Relaxed structures: LaB3O6

In LaB3O6, every La atom was replaced by Sc, Lu or Au. Each began in the structure of LaB3O6, and the atoms and the lattice relaxed within its symmetry.

AuB3O6 (C2), held on the lattice of LaB3O6, relaxed in PBE:
{"group": "C2", "cell": {"a": 6.346, "b": 6.074, "c": 6.665, "beta": 110.44}, "sites": [["Au", "2a", 0, 0.9265, 0], ["B", "2b", 0, 0.7356, 0.5], ["B", "4c", 0.249, 0.0604, 0.7096], ["O", "4c", 0.1191, 0.8739, 0.6908], ["O", "4c", 0.1598, 0.6018, 0.4419], ["O", "4c", 0.2483, 0.6754, 0.1056]]}
